Triclinic YScIn2N4 from first principles

This crystal was derived from YScIn2N4 (C2/m; itself made from ScN by substitution) by rearranging the Sc and In atoms into a pattern of space group P1.

Method
The geometry is from PBE (VASP, 520 eV cutoff). Values from the machine-learned potential SevenNet-l3i5 follow a separate relaxation.

Computing times, on virtual CPUs of a shared server
Method | k-points | One run
PBE (VASP) | 5×5×4 | 3.9 min on 6 CPUs
SevenNet-l3i5 | n/a | 1.2 s on 1 CPU
One run is the wall time to compute the 16-atom cell from scratch, at fixed geometry with those k-points, plus any analysis of its bands, orbitals and charges, which differs between methods.

Properties
Property | Method and value
Band gap (eV) | PBE gives 0.75
Formation energy (eV/atom) | PBE gives −0.723, SevenNet-l3i5 gives −0.771
Volume per atom (Å³) | PBE gives 13.13, SevenNet-l3i5 gives 13.12
Bulk modulus (GPa) | SevenNet-l3i5 gives 165

In PBE the gap is indirect; the valence edge is mainly N p; the conduction edge is mainly In s and N s. Local-orbital LDA in the program CP2K disagrees on the formation energy, giving −1.118 eV/atom.

Stability
At 0 K, SevenNet-l3i5 finds no imaginary vibration at the zone centre. In PBE another ordering, of space group C2/m, lies 11 meV/atom lower.

Structure
Triclinic, P1 (No. 1), with a = 5.750 Å, b = 6.683 Å, c = 6.699 Å, α = 119.9°, β = 107.0°, γ = 90.0°
N (0.245, 0.643, 0.499), (0.262, 0.123, 0.995), (0.740, 0.371, 0.500), (0.755, 0.877, 0.002), (0.247, 0.111, 0.500), (0.250, 0.623, 0.004), (0.748, 0.874, 0.497), (0.752, 0.376, 0.999)
Sc (0.999, 0.751, 0.254), (0.492, 0.004, 0.742)
In (0.000, 0.247, 0.751), (0.493, 0.501, 0.248), (0.508, 0.998, 0.251), (0.506, 0.502, 0.757)
Y (0.003, 0.250, 0.251), (0.999, 0.749, 0.751)